Relaxed structures from a DFT study of Ge on Be's site in BeO (P63mc)

They can include metastable forms, forms that only their symmetry keeps from distorting, and reference structures, such as a clean host or a free molecule. Many lattices were held, and may come from another functional.

A supercell with the defect (35 Be, 1 Ge and 36 O atoms, charge +2), relaxed in r2SCAN:
72
Lattice="8.0785 0 0 4.0393 6.9962 0 0 0 8.7474" pbc="T T T"
Be 2.783 1.579 0.024
Be 5.295 1.579 0.024
Be 4.039 3.887 0.007
Be 6.667 3.954 0.024
Be 9.49 3.954 0.024
Be 5.41 6.13 0.024
Be 10.747 6.13 0.024
Be 8.078 6.22 0.009
O 4.039 3.887 1.647
O 2.689 1.552 1.651
O 5.39 1.552 1.651
O 8.078 1.555 1.747
O 6.737 3.885 1.651
O 9.42 3.885 1.651
O 5.386 6.225 1.651
O 8.078 6.22 1.65
O 10.771 6.225 1.651
Be 4.039 0.767 2.202
Be 2.702 3.115 2.204
Be 5.377 3.115 2.204
Be 4.039 5.432 2.204
Be 6.741 5.448 2.202
Be 9.416 5.448 2.202
Be 1.424 0.733 2.263
Be 6.655 0.733 2.263
Be 8.078 3.199 2.263
O 4.039 0.778 3.833
O 2.695 3.111 3.836
O 5.383 3.111 3.836
O 4.039 5.439 3.836
O 6.732 5.442 3.833
O 9.424 5.442 3.833
O 1.349 0.776 3.863
O 6.729 0.776 3.863
O 8.078 3.114 3.863
Be 2.712 1.567 4.369
Be 5.366 1.567 4.369
Be 8.078 1.555 4.365
Be 4.039 3.887 4.373
Be 6.712 3.898 4.369
Be 9.445 3.898 4.369
Be 5.385 6.197 4.369
Be 8.078 6.22 4.372
Be 10.772 6.197 4.369
O 2.701 1.56 6.016
O 5.377 1.56 6.016
O 4.039 3.887 6.031
O 6.724 3.893 6.016
O 9.433 3.893 6.016
O 5.386 6.21 6.016
O 8.078 6.22 6.027
O 10.771 6.21 6.016
O 8.078 1.555 6.07
Be 1.389 0.753 6.434
Be 6.689 0.753 6.434
Be 8.078 3.16 6.434
Be 4.039 0.774 6.541
Be 2.7 3.114 6.545
Be 5.378 3.114 6.545
Be 4.039 5.434 6.545
Be 6.736 5.444 6.541
Be 9.421 5.444 6.541
O 1.443 0.722 8.174
O 6.636 0.722 8.174
O 4.039 0.777 8.21
O 2.686 3.106 8.22
O 5.392 3.106 8.22
O 8.078 3.221 8.174
O 6.733 5.443 8.21
O 9.424 5.443 8.21
O 4.039 5.45 8.22
Ge 8.078 1.555 8.725

A supercell with the defect (95 Be, 1 Ge and 96 O atoms, charge +2), relaxed in r2SCAN:
192
Lattice="10.7714 0 0 5.3857 9.3283 0 0 0 13.1211" pbc="T T T"
Be 2.808 1.58 0.025
Be 5.386 1.557 0.003
Be 7.963 1.581 0.025
Be 4.057 3.897 0.006
Be 6.713 3.897 0.006
Be 9.344 3.974 0.025
Be 12.197 3.974 0.025
Be 5.385 6.197 0.006
Be 8.076 6.217 0.003
Be 10.771 6.234 0.005
Be 13.466 6.218 0.003
Be 6.767 8.438 0.025
Be 14.776 8.438 0.025
Be 9.438 8.543 0.005
Be 12.105 8.543 0.005
O 2.691 1.552 1.652
O 5.385 1.554 1.653
O 8.08 1.552 1.652
O 10.771 1.554 1.74
O 4.037 3.885 1.652
O 6.734 3.885 1.653
O 9.428 3.887 1.652
O 12.114 3.887 1.652
O 5.385 6.221 1.653
O 8.078 6.219 1.653
O 10.771 6.219 1.654
O 13.464 6.219 1.653
O 6.733 8.553 1.652
O 9.425 8.551 1.654
O 12.118 8.551 1.654
O 14.809 8.553 1.652
Be 4.059 0.769 2.206
Be 6.713 0.769 2.206
Be 2.706 3.117 2.213
Be 5.386 3.111 2.199
Be 8.066 3.117 2.213
Be 4.04 5.441 2.199
Be 6.731 5.441 2.199
Be 9.423 5.463 2.206
Be 12.121 5.463 2.206
Be 5.386 7.759 2.213
Be 8.096 7.761 2.206
Be 10.772 7.774 2.199
Be 13.447 7.761 2.206
Be 1.43 0.729 2.266
Be 9.342 0.73 2.266
Be 10.771 3.206 2.266
O 4.039 0.778 3.841
O 6.733 0.778 3.841
O 2.692 3.109 3.844
O 5.386 3.11 3.839
O 8.08 3.109 3.844
O 4.04 5.442 3.839
O 6.732 5.442 3.84
O 9.425 5.441 3.841
O 12.119 5.441 3.841
O 5.386 7.775 3.844
O 8.078 7.774 3.841
O 10.772 7.774 3.84
O 13.465 7.774 3.841
O 1.352 0.774 3.857
O 9.42 0.775 3.857
O 10.772 3.116 3.857
Be 2.706 1.559 4.397
Be 5.385 1.558 4.383
Be 8.065 1.559 4.397
Be 10.771 1.555 4.401
Be 4.044 3.889 4.382
Be 6.727 3.89 4.382
Be 9.414 3.895 4.397
Be 12.128 3.895 4.397
Be 5.385 6.213 4.383
Be 8.075 6.217 4.384
Be 10.771 6.222 4.384
Be 13.467 6.217 4.383
Be 6.734 8.537 4.397
Be 9.428 8.549 4.384
Be 12.115 8.549 4.384
Be 14.808 8.537 4.397
O 2.693 1.555 6.034
O 5.385 1.555 6.026
O 8.077 1.555 6.034
O 10.771 1.554 6.036
O 4.04 3.887 6.026
O 6.731 3.887 6.026
O 9.424 3.887 6.034
O 12.118 3.887 6.034
O 5.385 6.218 6.026
O 8.078 6.218 6.026
O 10.771 6.219 6.026
O 13.464 6.218 6.026
O 6.732 8.55 6.034
O 14.81 8.55 6.034
O 9.425 8.55 6.026
O 12.117 8.55 6.026
Be 1.351 0.775 6.56
Be 4.045 0.775 6.559
Be 6.727 0.775 6.559
Be 9.421 0.775 6.56
Be 2.699 3.113 6.56
Be 5.386 3.11 6.56
Be 8.073 3.113 6.56
Be 10.772 3.115 6.56
Be 4.04 5.441 6.56
Be 6.732 5.441 6.56
Be 9.425 5.448 6.559
Be 12.118 5.448 6.559
Be 5.386 7.767 6.56
Be 8.084 7.771 6.559
Be 10.772 7.774 6.56
Be 13.459 7.771 6.559
O 1.345 0.778 8.225
O 4.042 0.776 8.211
O 6.73 0.776 8.211
O 9.427 0.778 8.225
O 2.697 3.112 8.21
O 5.386 3.11 8.214
O 8.075 3.112 8.21
O 10.772 3.108 8.225
O 4.04 5.441 8.214
O 6.732 5.441 8.214
O 9.425 5.444 8.211
O 12.118 5.444 8.211
O 5.386 7.769 8.21
O 8.081 7.772 8.211
O 10.772 7.774 8.213
O 13.462 7.772 8.211
Be 2.709 1.561 8.72
Be 5.385 1.557 8.736
Be 8.062 1.561 8.72
Be 10.771 1.555 8.703
Be 4.044 3.89 8.739
Be 6.726 3.89 8.739
Be 9.411 3.898 8.72
Be 12.131 3.898 8.72
Be 5.385 6.212 8.739
Be 8.076 6.218 8.736
Be 10.771 6.222 8.737
Be 13.466 6.218 8.736
Be 6.734 8.533 8.72
Be 9.428 8.549 8.737
Be 12.115 8.549 8.737
Be 14.808 8.533 8.72
O 2.703 1.558 10.387
O 5.385 1.556 10.397
O 8.068 1.558 10.387
O 10.771 1.555 10.449
O 4.039 3.887 10.402
O 6.732 3.887 10.402
O 9.417 3.894 10.387
O 12.125 3.894 10.387
O 5.385 6.218 10.402
O 8.077 6.218 10.397
O 10.771 6.219 10.4
O 13.465 6.218 10.397
O 6.734 8.54 10.387
O 14.808 8.54 10.387
O 9.425 8.551 10.4
O 12.118 8.551 10.4
Be 1.393 0.75 10.8
Be 9.379 0.751 10.8
Be 10.771 3.164 10.8
Be 4.055 0.773 10.916
Be 6.717 0.773 10.916
Be 2.704 3.116 10.913
Be 5.386 3.111 10.926
Be 8.068 3.116 10.913
Be 4.04 5.441 10.926
Be 6.731 5.441 10.926
Be 9.421 5.458 10.916
Be 12.122 5.458 10.916
Be 5.386 7.761 10.913
Be 8.091 7.762 10.916
Be 10.772 7.774 10.926
Be 13.453 7.762 10.916
O 1.447 0.718 12.549
O 9.325 0.719 12.549
O 10.771 3.227 12.549
O 4.055 0.775 12.584
O 6.717 0.775 12.584
O 2.686 3.106 12.592
O 5.386 3.109 12.589
O 8.085 3.106 12.592
O 4.039 5.442 12.589
O 6.733 5.442 12.589
O 9.419 5.457 12.584
O 12.124 5.457 12.584
O 5.386 7.781 12.592
O 8.089 7.761 12.584
O 10.772 7.774 12.587
O 13.455 7.761 12.584
Ge 10.772 1.555 13.09

A supercell with the defect (35 Be, 1 Ge and 36 O atoms, charge +2), relaxed in HSE06 with r2SCAN's correction to the forces for the k-mesh:
72
Lattice="8.0527 0 0 4.0263 6.9738 0 0 0 8.7199" pbc="T T T"
Be 2.774 1.571 0.024
Be 5.281 1.571 0.024
Be 4.028 3.873 0.007
Be 6.648 3.938 0.024
Be 9.46 3.939 0.024
Be 5.395 6.109 0.024
Be 10.713 6.11 0.024
Be 8.054 6.198 0.009
O 2.681 1.545 1.647
O 5.375 1.545 1.647
O 4.028 3.873 1.642
O 6.717 3.87 1.647
O 9.392 3.87 1.647
O 5.37 6.203 1.647
O 8.055 6.197 1.645
O 10.739 6.203 1.647
O 8.055 1.548 1.743
Be 4.025 0.766 2.195
Be 2.692 3.106 2.197
Be 5.358 3.106 2.197
Be 4.025 5.415 2.197
Be 6.718 5.43 2.195
Be 9.385 5.43 2.195
Be 1.416 0.733 2.258
Be 6.634 0.733 2.258
Be 8.051 3.187 2.258
O 4.025 0.776 3.822
O 2.685 3.102 3.825
O 5.364 3.102 3.825
O 4.025 5.423 3.825
O 6.709 5.426 3.822
O 9.393 5.426 3.822
O 1.343 0.775 3.854
O 6.706 0.775 3.854
O 8.051 3.104 3.854
Be 8.054 1.549 4.358
Be 2.704 1.56 4.357
Be 5.351 1.56 4.357
Be 4.028 3.873 4.361
Be 6.693 3.884 4.357
Be 9.415 3.884 4.357
Be 5.369 6.176 4.357
Be 8.054 6.198 4.359
Be 10.739 6.176 4.357
O 2.695 1.553 5.999
O 5.361 1.553 5.999
O 4.028 3.873 6.013
O 6.703 3.878 5.999
O 9.405 3.878 5.999
O 5.37 6.187 5.999
O 8.054 6.197 6.008
O 10.738 6.187 5.999
O 8.054 1.548 6.055
Be 1.384 0.751 6.418
Be 6.666 0.751 6.418
Be 8.051 3.15 6.418
Be 4.025 0.772 6.521
Be 2.69 3.105 6.526
Be 5.36 3.105 6.526
Be 4.025 5.417 6.526
Be 6.713 5.428 6.521
Be 9.39 5.428 6.521
O 1.436 0.721 8.15
O 6.613 0.721 8.15
O 4.025 0.774 8.184
O 2.675 3.097 8.195
O 5.374 3.097 8.195
O 8.051 3.211 8.15
O 4.025 5.434 8.195
O 6.711 5.427 8.184
O 9.391 5.427 8.184
Ge 8.054 1.548 8.699

A supercell with the defect (35 Be, 1 Ge and 36 O atoms, charge +2), relaxed in PBEsol with r2SCAN's correction to the forces for the k-mesh:
72
Lattice="8.0834 0 0 4.0417 7.0004 0 0 0 8.7516" pbc="T T T"
Be 2.785 1.578 0.024
Be 5.301 1.577 0.024
Be 4.043 3.888 0.007
Be 6.673 3.953 0.024
Be 9.497 3.953 0.024
Be 5.414 6.132 0.024
Be 10.755 6.132 0.024
Be 8.085 6.221 0.008
O 4.044 3.887 1.647
O 2.692 1.552 1.653
O 5.396 1.552 1.653
O 6.743 3.885 1.653
O 9.428 3.885 1.653
O 5.39 6.226 1.653
O 8.085 6.221 1.65
O 10.78 6.226 1.653
O 8.085 1.554 1.761
Be 4.04 0.769 2.203
Be 2.702 3.118 2.205
Be 5.379 3.118 2.205
Be 4.04 5.436 2.205
Be 6.744 5.451 2.203
Be 9.42 5.451 2.203
Be 1.421 0.736 2.267
Be 6.659 0.735 2.267
Be 8.082 3.2 2.267
O 4.04 0.779 3.836
O 2.695 3.114 3.839
O 5.385 3.114 3.839
O 4.04 5.444 3.839
O 6.735 5.447 3.836
O 9.428 5.447 3.836
O 1.348 0.778 3.871
O 6.731 0.778 3.871
O 8.082 3.116 3.871
Be 2.715 1.566 4.373
Be 5.371 1.566 4.373
Be 8.085 1.554 4.377
Be 4.043 3.888 4.377
Be 6.718 3.899 4.373
Be 9.452 3.899 4.373
Be 5.39 6.199 4.373
Be 8.085 6.221 4.375
Be 10.78 6.199 4.373
O 2.706 1.56 6.021
O 5.381 1.56 6.021
O 4.044 3.887 6.035
O 6.728 3.894 6.02
O 9.443 3.894 6.02
O 5.391 6.21 6.02
O 8.085 6.221 6.029
O 10.78 6.209 6.02
O 8.085 1.554 6.08
Be 1.389 0.754 6.442
Be 6.691 0.754 6.442
Be 8.082 3.163 6.441
Be 4.04 0.775 6.545
Be 2.7 3.117 6.55
Be 5.38 3.117 6.55
Be 4.04 5.437 6.55
Be 6.738 5.448 6.545
Be 9.425 5.448 6.545
O 1.451 0.719 8.175
O 6.628 0.717 8.175
O 4.04 0.776 8.212
O 2.686 3.109 8.223
O 5.395 3.109 8.223
O 8.082 3.236 8.175
O 6.737 5.448 8.212
O 9.426 5.448 8.212
O 4.04 5.455 8.223
Ge 8.084 1.555 8.729
